Crystal record: Li2BaSrP2 (Imm2)

This crystal was built from LiBaP (P63/mmc) by replacing 50% of the Ba by Sr in an ordered pattern.

How was it computed?
We optimised the atoms and lattice with plane-wave PBEsol in VASP, keeping the symmetry. We then ran the hybrid HSE06@PBE (GPAW) on the result.

Computing times, on virtual CPUs of a shared Intel Xeon server
Method | k-points | One run
PBEsol (VASP) | 5×5×5 | not given
MS2 (GPAW) | 5×5×5 | 14 min on 4 CPUs
HSE06@PBE (GPAW) | 3×3×3 | 8.3 min on 2 CPUs
One run is the wall time to compute the 12-atom cell from scratch, at fixed geometry with those k-points, plus any analysis of its bands, orbitals and charges, which differs between methods.

The formation energy's elemental references include orthorhombic P. The thermal expansion is from quasi-harmonic theory to first order, for the perfect crystal. Against 85 measured crystals, PBEsol's mean coefficient was typically 8% off in insulators and 12% in metals, mostly too low, and one time in ten a quarter off or more. The phonons were computed in supercells, with k-meshes of their own. The learned potential's expansion is only a rough guide: typically 10% off PBEsol's, and at times a third or more.

Where are the atoms?
data_Li2BaSrP2
_symmetry_space_group_name_H-M 'Imm2'
_symmetry_Int_Tables_number 44
_cell_length_a 4.41
_cell_length_b 16.477
_cell_length_c 7.653
_cell_angle_alpha 90
_cell_angle_beta 90
_cell_angle_gamma 90
loop_
_atom_site_label
_atom_site_fract_x
_atom_site_fract_y
_atom_site_fract_z
Li1 0 0.2509 0.6675
Li2 0 0 0.329
Li3 0 0.5 0.336
P1 0 0 0.6741
P2 0.5 0 0.1605
P3 0 0.2522 0.3348
Sr1 0 0.1242 0.9967
Ba1 0 0.3745 0.0011

What does the calculation predict?
Property | Method and value
Band gap (eV) | PBEsol gives 1.05, HSE06@PBE gives 1.84
Formation energy (eV/atom) | PBEsol gives −0.966
Volume per atom (Å³) | PBEsol gives 23.17
Mean linear thermal expansion coefficient at 300 K (10⁻⁶/K) | PBEsol gives 13.9

In PBEsol the valence edge is mainly P p; the conduction edge is mainly Sr d and Ba d.

What is known of its stability?
At 0 K, PBEsol finds no imaginary vibration at the zone centre. Its PBEsol energy of mixing from LiBaP and LiSrP in the P63/mmc structure is +9 meV/atom.